Relaxed structures: BaMg4Pd

One point defect at a time was put into BaMg4Pd: Pd vacancy; Mg-on-Pd antisite; Ba vacancy. The perfect cell has 24 atoms. Its lattice was held, and the atoms relaxed.

BaMg4Pd (Pmma), relaxed in r2SCAN:
{"group": "Pmma", "cell": {"a": 9.003, "b": 4.348, "c": 8.13}, "sites": [["Ba", "2e", 0.25, 0, 0.4133], ["Mg", "2a", 0, 0, 0], ["Mg", "2f", 0.25, 0.5, 0.039], ["Mg", "4j", 0.0696, 0.5, 0.7286], ["Pd", "2e", 0.25, 0, 0.8202]]}

BaMg4Pd (Pmma), relaxed in PBEsol:
{"group": "Pmma", "cell": {"a": 9.017, "b": 4.274, "c": 7.954}, "sites": [["Ba", "2e", 0.25, 0, 0.4089], ["Mg", "2a", 0, 0, 0], ["Mg", "2f", 0.25, 0.5, 0.0375], ["Mg", "4j", 0.0681, 0.5, 0.7185], ["Pd", "2e", 0.25, 0, 0.8154]]}

A neutral Pd vacancy in BaMg4Pd (Pmma), 24-atom cell, relaxed in r2SCAN:
23
Lattice="0 8.6963 0 0 -4.3482 -8.1305 -9.0034 0 0" pbc="T T T"
Mg -9.002 4.348 -8.087
Mg -4.503 4.348 -8.087
Mg -6.753 -2.247 -7.76
Mg -6.753 2.247 -7.76
Pd -2.251 0 -6.694
Pd -2.251 4.348 -6.683
Mg -3.887 -2.16 -5.94
Mg -0.615 -2.16 -5.94
Mg -3.887 2.16 -5.94
Mg -0.615 2.16 -5.94
Ba -6.753 0 -4.795
Ba -6.753 4.348 -4.655
Ba -2.251 0 -3.378
Ba -2.251 4.348 -3.387
Mg -8.433 2.057 -2.207
Mg -5.072 2.057 -2.207
Mg -8.433 6.639 -2.207
Mg -5.072 6.639 -2.207
Pd -6.753 0 -1.451
Mg -2.251 2.196 -0.338
Mg -2.251 6.501 -0.338
Mg -8.959 4.348 -0.041
Mg -4.546 4.348 -0.041

A neutral Pd vacancy in BaMg4Pd (Pmma), 24-atom cell, relaxed in PBEsol:
23
Lattice="0 8.5475 0 0 -4.2738 -7.9538 -9.0171 0 0" pbc="T T T"
Mg -9.006 4.274 -7.909
Mg -4.52 4.274 -7.909
Mg -6.763 -2.178 -7.622
Mg -6.763 2.178 -7.622
Pd -2.254 0 -6.503
Pd -2.254 4.274 -6.498
Mg -3.906 -2.124 -5.724
Mg -0.603 -2.124 -5.724
Mg -3.906 2.124 -5.724
Mg -0.603 2.124 -5.724
Ba -6.763 0 -4.732
Ba -6.763 4.274 -4.605
Ba -2.254 0 -3.263
Ba -2.254 4.274 -3.273
Mg -8.457 2.026 -2.246
Mg -5.068 2.026 -2.246
Mg -8.457 6.522 -2.246
Mg -5.068 6.522 -2.246
Pd -6.763 0 -1.463
Mg -2.254 2.145 -0.312
Mg -2.254 6.402 -0.312
Mg -8.992 4.274 -0.043
Mg -4.534 4.274 -0.043

A neutral Mg-on-Pd antisite in BaMg4Pd (Pmma), 24-atom cell, relaxed in r2SCAN:
24
Lattice="0 8.6963 0 0 -4.3482 -8.1305 -9.0034 0 0" pbc="T T T"
Mg -4.415 0 -8.072
Mg -0.086 0 -8.072
Mg -4.483 4.348 -8.089
Mg -0.018 4.348 -8.089
Mg -6.753 -2.256 -7.767
Mg -6.753 2.256 -7.767
Pd -2.251 0 -6.612
Pd -2.251 4.348 -6.628
Mg -3.872 -2.184 -5.895
Mg -0.629 -2.184 -5.895
Mg -3.872 2.184 -5.895
Mg -0.629 2.184 -5.895
Ba -6.753 0 -4.874
Ba -6.753 4.348 -4.908
Ba -2.251 0 -3.387
Ba -2.251 4.348 -3.308
Mg -8.461 1.994 -2.261
Mg -5.044 1.994 -2.261
Mg -8.461 6.702 -2.261
Mg -5.044 6.702 -2.261
Mg -6.753 4.348 -1.581
Pd -6.753 0 -1.419
Mg -2.251 2.146 -0.314
Mg -2.251 6.55 -0.314

A neutral Mg-on-Pd antisite in BaMg4Pd (Pmma), 24-atom cell, relaxed in PBEsol:
24
Lattice="0 8.5475 0 0 -4.2738 -7.9538 -9.0171 0 0" pbc="T T T"
Mg -4.426 0 -7.891
Mg -0.082 0 -7.891
Mg -4.488 4.274 -7.919
Mg -0.02 4.274 -7.919
Mg -6.763 -2.227 -7.607
Mg -6.763 2.227 -7.607
Pd -2.254 0 -6.43
Pd -2.254 4.274 -6.447
Mg -3.892 -2.147 -5.678
Mg -0.616 -2.147 -5.678
Mg -3.892 2.147 -5.678
Mg -0.616 2.147 -5.678
Ba -6.763 0 -4.813
Ba -6.763 4.274 -4.834
Ba -2.254 0 -3.266
Ba -2.254 4.274 -3.2
Mg -8.493 1.957 -2.305
Mg -5.033 1.957 -2.305
Mg -8.493 6.59 -2.305
Mg -5.033 6.59 -2.305
Mg -6.763 4.274 -1.578
Pd -6.763 0 -1.441
Mg -2.254 2.112 -0.289
Mg -2.254 6.435 -0.289

A neutral Ba vacancy in BaMg4Pd (Pmma), 24-atom cell, relaxed in r2SCAN:
23
Lattice="0 8.6963 0 0 -4.3482 -8.1305 -9.0034 0 0" pbc="T T T"
Mg -8.969 0 -7.966
Mg -4.536 0 -7.966
Mg -6.753 -2.308 -7.807
Mg -6.753 2.308 -7.807
Pd -2.251 4.348 -6.76
Pd -2.251 0 -6.576
Mg -3.911 -2.322 -5.878
Mg -0.59 -2.322 -5.878
Mg -3.911 2.322 -5.878
Mg -0.59 2.322 -5.878
Ba -6.753 0 -4.766
Ba -2.251 0 -3.385
Ba -2.251 4.348 -3.317
Mg -8.316 2.331 -2.285
Mg -5.189 2.331 -2.285
Mg -8.316 6.366 -2.285
Mg -5.189 6.366 -2.285
Pd -6.753 0 -1.582
Pd -6.753 4.348 -1.258
Mg -2.251 2.247 -0.269
Mg -2.251 6.449 -0.269
Mg -4.452 0 -0.186
Mg -0.05 0 -0.186

A neutral Ba vacancy in BaMg4Pd (Pmma), 24-atom cell, relaxed in PBEsol:
23
Lattice="0 8.5475 0 0 -4.2738 -7.9538 -9.0171 0 0" pbc="T T T"
Mg -8.988 0 -7.793
Mg -4.538 0 -7.793
Mg -6.763 -2.283 -7.63
Mg -6.763 2.283 -7.63
Pd -2.254 4.274 -6.579
Pd -2.254 0 -6.397
Mg -3.937 -2.289 -5.674
Mg -0.572 -2.289 -5.674
Mg -3.937 2.289 -5.674
Mg -0.572 2.289 -5.674
Ba -6.763 0 -4.708
Ba -2.254 0 -3.278
Ba -2.254 4.274 -3.207
Mg -8.329 2.308 -2.324
Mg -5.197 2.308 -2.324
Mg -8.329 6.24 -2.324
Mg -5.197 6.24 -2.324
Pd -6.763 0 -1.592
Pd -6.763 4.274 -1.238
Mg -2.254 2.205 -0.252
Mg -2.254 6.342 -0.252
Mg -4.456 0 -0.197
Mg -0.053 0 -0.197
